Relaxed structures: HfTiN2

In HfTiN2, a fraction x of the Hf atoms was replaced by Zr. Every composition used one cell of 12 atoms with 3 of these sites, and the atoms and the lattice relaxed.

HfTiN2 (started in R-3m), relaxed in r2SCAN+rVV10 (our DFT code):
{"group": "C2/m", "cell": {"a": 5.39, "b": 3.111, "c": 5.336, "beta": 109.67}, "sites": [["Hf", "2a", 0, 0, 0], ["N", "4i", 0.2471, 0, 0.7413], ["Ti", "2d", 0, 0.5, 0.5]]}

HfTiN2 (started in R-3m), relaxed in HISS (our DFT code):
{"group": "C2/m", "cell": {"a": 5.362, "b": 3.098, "c": 5.318, "beta": 109.61}, "sites": [["Hf", "2a", 0, 0, 0], ["N", "4i", 0.2469, 0, 0.7397], ["Ti", "2d", 0, 0.5, 0.5]]}

Hf2ZrTi3N6 (C2/m), relaxed in SCAN+rVV10 (VASP):
{"group": "C2/m", "cell": {"a": 5.395, "b": 9.335, "c": 5.342, "beta": 109.62}, "sites": [["Hf", "4g", 0, 0.3335, 0], ["N", "4i", 0.2476, 0.5, 0.2602], ["N", "8j", 0.244, 0.3304, 0.7403], ["Ti", "2d", 0, 0.5, 0.5], ["Ti", "4h", 0, 0.166, 0.5], ["Zr", "2a", 0, 0, 0]]}

Hf2ZrTi3N6 (C2/m), relaxed in r2SCAN+rVV10 (our DFT code):
{"group": "C2/m", "cell": {"a": 5.399, "b": 9.352, "c": 5.35, "beta": 109.66}, "sites": [["Hf", "4g", 0, 0.3335, 0], ["N", "4i", 0.2493, 0.5, 0.262], ["N", "8j", 0.244, 0.331, 0.7389], ["Ti", "2d", 0, 0.5, 0.5], ["Ti", "4h", 0, 0.1665, 0.5], ["Zr", "2a", 0, 0, 0]]}

Hf2ZrTi3N6 (C2/m), relaxed in HISS (our DFT code):
{"group": "C2/m", "cell": {"a": 5.37, "b": 9.317, "c": 5.329, "beta": 109.54}, "sites": [["Hf", "4g", 0, 0.3327, 0], ["N", "4i", 0.2481, 0.5, 0.2643], ["N", "8j", 0.2444, 0.331, 0.7396], ["Ti", "2d", 0, 0.5, 0.5], ["Ti", "4h", 0, 0.1725, 0.5], ["Zr", "2a", 0, 0, 0]]}

Hf2ZrTi3N6 (C2/m), relaxed in HSE06 (our DFT code):
{"group": "C2/m", "cell": {"a": 5.382, "b": 9.33, "c": 5.341, "beta": 109.63}, "sites": [["Hf", "4g", 0, 0.3335, 0], ["N", "4i", 0.2498, 0, 0.736], ["N", "8j", 0.2438, 0.3313, 0.7373], ["Ti", "2d", 0, 0.5, 0.5], ["Ti", "4h", 0, 0.1671, 0.5], ["Zr", "2a", 0, 0, 0]]}

HfZr2Ti3N6 (C2/m), relaxed in r2SCAN (our DFT code):
{"group": "C2/m", "cell": {"a": 5.418, "b": 9.385, "c": 5.377, "beta": 109.64}, "sites": [["Hf", "2a", 0, 0, 0], ["N", "4i", 0.2411, 0, 0.737], ["N", "8j", 0.2476, 0.3356, 0.7359], ["Ti", "2d", 0, 0.5, 0.5], ["Ti", "4h", 0, 0.1668, 0.5], ["Zr", "4g", 0, 0.3331, 0]]}

HfZr2Ti3N6 (C2/m), relaxed in PBEsol (our DFT code) (doubtful: it relaxed to a cell whose proportions differ from the given one's by over 8%):
{"group": "C2/m", "cell": {"a": 5.377, "b": 9.314, "c": 5.344, "beta": 109.63}, "sites": [["Hf", "2a", 0, 0, 0], ["N", "4i", 0.2412, 0, 0.7352], ["N", "8j", 0.2468, 0.3353, 0.7345], ["Ti", "2d", 0, 0.5, 0.5], ["Ti", "4h", 0, 0.1672, 0.5], ["Zr", "4g", 0, 0.3331, 0]]}

HfZr2Ti3N6 (C2/m), relaxed in r2SCAN+rVV10 (our DFT code):
{"group": "C2/m", "cell": {"a": 5.405, "b": 9.363, "c": 5.367, "beta": 109.63}, "sites": [["Hf", "2a", 0, 0, 0], ["N", "4i", 0.241, 0, 0.7365], ["N", "8j", 0.2475, 0.3356, 0.7355], ["Ti", "2d", 0, 0.5, 0.5], ["Ti", "4h", 0, 0.1668, 0.5], ["Zr", "4g", 0, 0.3331, 0]]}

HfZr2Ti3N6 (C2/m), relaxed in HISS (our DFT code):
{"group": "C2/m", "cell": {"a": 5.366, "b": 9.309, "c": 5.344, "beta": 109.56}, "sites": [["Hf", "2a", 0, 0, 0], ["N", "4i", 0.241, 0, 0.7357], ["N", "8j", 0.2474, 0.3352, 0.7338], ["Ti", "2d", 0, 0.5, 0.5], ["Ti", "4h", 0, 0.1645, 0.5], ["Zr", "4g", 0, 0.3335, 0]]}

ZrTiN2 (C2/m), relaxed in SCAN+rVV10 (VASP):
{"group": "C2/m", "cell": {"a": 5.419, "b": 3.124, "c": 5.391, "beta": 109.55}, "sites": [["N", "4i", 0.2445, 0, 0.7333], ["Ti", "2d", 0, 0.5, 0.5], ["Zr", "2a", 0, 0, 0]]}

ZrTiN2 (C2/m), relaxed in r2SCAN+rVV10 (our DFT code):
{"group": "C2/m", "cell": {"a": 5.409, "b": 3.123, "c": 5.389, "beta": 109.58}, "sites": [["N", "4i", 0.2443, 0, 0.7329], ["Ti", "2d", 0, 0.5, 0.5], ["Zr", "2a", 0, 0, 0]]}

ZrTiN2 (C2/m), relaxed in HISS (our DFT code):
{"group": "C2/m", "cell": {"a": 5.368, "b": 3.101, "c": 5.361, "beta": 109.49}, "sites": [["N", "4i", 0.244, 0, 0.7315], ["Ti", "2d", 0, 0.5, 0.5], ["Zr", "2a", 0, 0, 0]]}

ZrTiN2 (C2/m), relaxed in HSE06 (our DFT code):
{"group": "C2/m", "cell": {"a": 5.382, "b": 3.109, "c": 5.373, "beta": 109.52}, "sites": [["N", "4i", 0.244, 0, 0.7317], ["Ti", "2d", 0, 0.5, 0.5], ["Zr", "2a", 0, 0, 0]]}
